Computed properties of CoSnS3 (R3c)

The starting structure is that of Mn2S3 (R-3c), with Mn replaced by equal parts of Co and Sn in one ordered arrangement.

VASP relaxed the cell in PBE, with PBE PAW potentials (S, Co, Sn_d), a 450 eV cutoff, Gaussian smearing of 0.1 eV. That geometry also served for rSCAN (VASP) and LDA (GPAW).

Computing times, on virtual CPUs of a shared server
Method | k-points | One run
PBE (VASP) | 6×6×6 | not given
LDA (GPAW) | 6×6×6 | 4.8 min on 6 CPUs
rSCAN (VASP) | 6×6×6 | not given
HSE06 (VASP) | 4×4×4 | not given
One run is the wall time to compute the 10-atom cell from scratch, at fixed geometry with those k-points, plus any analysis of its bands, orbitals and charges, which differs between methods.

The density of states is a broadened average over interpolated bands, and can be 20% or more from the value at the Fermi level itself. The orbitals' densities at the program's own Fermi level add up to more than the PBE density of states. Two such values in three are over 10% too low, and some by half. The formation energy's elemental references include the S8 molecule. The spins were started parallel.

The crystal is trigonal (R3c). Its primitive cell in fractional coordinates:
a, b, c = 6.55, 6.55, 6.55 Å; α, β, γ = 56.72°, 56.72°, 56.72°
S 0.295 0.5161 0.9271
S 0.5161 0.9271 0.295
S 0.9271 0.295 0.5161
S 0.0161 0.795 0.4271
S 0.4271 0.0161 0.795
S 0.795 0.4271 0.0161
Co 0.6506 0.6506 0.6506
Co 0.1506 0.1506 0.1506
Sn 0.8611 0.8611 0.8611
Sn 0.3611 0.3611 0.3611

Property | Method and value
Formation energy (eV/atom) | PBE gives −0.283
Spin moment per atom (μB) | PBE gives 0.19, rSCAN gives 0.20, LDA gives 0.00
Volume per atom (Å³) | PBE gives 18.36
Density of states at E_F (states/eV per atom) | PBE gives 0.24, rSCAN gives 0.16, LDA gives 0.56

It has no band gap in PBE, and the states at the Fermi level are mainly Co d and S p.